Relaxed structures: SnPtS2Te2

The amount of Se in SnPtS2Te2 was varied, by putting it in place of one Te atom (next to 1 Pt and 2 Sn) in cells of 24 and 12 atoms. In each cell the atoms and the lattice relaxed.

Se substituting for Te (next to 1 Pt and 2 Sn) in SnPtS2Te2 (Pm), 12.5% Se, relaxed in HSE06+D3 (VASP):
24
Lattice="-5.8056 0 -6.4659 5.932 0 -6.5693 5.8688 -7.6082 -0.0517" pbc="T T T"
Te 4.532 -5.713 -12.163
S 1.56 -3.816 -10.977
S 1.535 0 -11.022
Sn 6.136 -5.694 -9.815
Sn 0.267 -1.914 -9.764
Te 4.337 -3.772 -8.633
Te -1.535 0 -8.589
S 1.401 -5.683 -7.454
S 7.236 -5.72 -7.532
S 1.367 -1.888 -7.48
Pt 5.986 -3.815 -6.562
Pt 0.117 -3.794 -6.511
Pt -5.726 0 -6.49
Pt 0.108 0 -6.523
Te 4.464 -5.716 -5.595
Te 4.469 -1.895 -5.645
Te -1.405 -1.892 -5.543
S 1.497 -3.792 -4.459
S 1.515 0 -4.475
Sn 6.094 -5.736 -3.265
Sn 0.226 -1.872 -3.213
Te 4.273 -3.836 -2.115
Se -1.325 0 -2.074
S 1.338 -1.925 -0.936

Se substituting for Te (next to 1 Pt and 2 Sn) in SnPtS2Te2 (Pm), 12.5% Se, relaxed in rVV10 (our DFT code) (doubtful: it relaxed to a cell whose proportions differ from the given one's by over 8%):
24
Lattice="-5.5585 0 -6.7244 5.6359 0 -6.7925 5.5972 -7.8865 -0.034" pbc="T T T"
Te 4.189 -5.919 -12.583
S 1.553 0 -11.465
S 1.561 -3.967 -11.416
Sn 5.841 -5.901 -10.161
Sn 0.244 -1.985 -10.127
Te 4.017 -3.92 -8.932
Te -1.576 0 -8.915
S 6.963 -5.935 -7.772
S 1.397 -5.891 -7.727
S 1.366 -1.952 -7.738
Pt 5.68 -3.959 -6.779
Pt 0.068 0 -6.757
Pt 0.083 -3.927 -6.745
Pt -5.483 0 -6.741
Te 4.13 -5.926 -5.776
Te 4.15 -1.967 -5.824
Te -1.467 -1.961 -5.742
S 1.523 -3.919 -4.658
S 1.524 0 -4.663
Sn 5.788 -5.953 -3.361
Sn 0.191 -1.934 -3.327
Te 3.978 -3.967 -2.173
Se -1.373 0 -2.125
S 1.359 -1.995 -0.969

Se substituting for Te (next to 1 Pt and 2 Sn) in SnPtS2Te2 (Pm), 12.5% Se, relaxed in r2SCAN+D3(BJ) (our DFT code):
24
Lattice="-5.7566 0 -6.5112 5.8706 0 -6.6052 5.8136 -7.6571 -0.047" pbc="T T T"
Te 4.455 -5.75 -12.222
S 1.563 -3.843 -11.057
S 1.542 0 -11.097
Sn 6.079 -5.731 -9.872
Sn 0.265 -1.926 -9.825
Te 4.269 -3.797 -8.693
Te -1.549 0 -8.655
S 7.184 -5.761 -7.568
S 1.404 -5.718 -7.498
S 1.37 -1.896 -7.521
Pt 5.912 -3.841 -6.596
Pt 0.088 0 -6.562
Pt 0.098 -3.816 -6.549
Pt -5.685 0 -6.532
Te 4.398 -1.907 -5.663
Te 4.389 -5.754 -5.611
Te -1.425 -1.903 -5.564
S 1.506 -3.814 -4.498
S 1.523 0 -4.513
Sn 6.04 -5.775 -3.28
Sn 0.226 -1.883 -3.233
Te 4.212 -3.86 -2.135
Se -1.333 0 -2.09
S 1.347 -1.939 -0.94

Se substituting for Te (next to 1 Pt and 2 Sn) in SnPtS2Te2 (Pm), 25% Se, relaxed in HSE06+D3 (VASP):
12
Lattice="-5.867 3.7871 0.041 5.867 3.7871 -0.041 0.0496 -3.7871 -6.4943" pbc="T T T"
Pt 0.094 0 -6.492
Te -1.427 -1.902 -5.549
Te -1.427 1.902 -5.549
S 1.45 3.787 -4.485
S 1.487 0 -4.445
Sn -5.677 1.915 -3.168
Sn 0.19 1.872 -3.209
Se -1.359 0 -2.06
Te -1.619 3.787 -2.047
S 1.326 1.915 -0.951
S 1.326 5.66 -0.951
Pt -5.8 3.787 0.024

Se substituting for Te (next to 1 Pt and 2 Sn) in SnPtS2Te2 (Pm), 25% Se, relaxed in rVV10 (our DFT code) (doubtful: it relaxed to a cell whose proportions differ from the given one's by over 8%):
12
Lattice="-5.6028 3.9233 0.0311 5.6028 3.9233 -0.0311 0.0349 -3.9233 -6.7222" pbc="T T T"
Pt 0.07 0 -6.718
Te -1.47 -1.967 -5.737
Te -1.47 1.967 -5.737
S 1.49 3.923 -4.668
S 1.518 0 -4.622
Sn 0.177 1.936 -3.319
Sn -5.426 1.987 -3.288
Se -1.396 0 -2.123
Te -1.646 3.923 -2.125
S 1.349 1.989 -0.978
S 1.349 5.858 -0.978
Pt -5.541 3.923 0.022

Se substituting for Te (next to 1 Pt and 2 Sn) in SnPtS2Te2 (Pm), 25% Se, relaxed in r2SCAN+D3(BJ) (our DFT code):
12
Lattice="-5.8083 3.81 0.0376 5.8083 3.81 -0.0376 0.0451 -3.81 -6.5325" pbc="T T T"
Pt 0.076 0 -6.53
Te -1.443 -1.914 -5.57
Te -1.443 1.914 -5.57
S 1.496 0 -4.479
S 1.466 3.81 -4.517
Sn -5.618 1.928 -3.19
Sn 0.191 1.882 -3.228
Se -1.367 0 -2.077
Te -1.63 3.81 -2.071
S 1.336 1.931 -0.956
S 1.336 5.689 -0.956
Pt -5.746 3.81 0.025
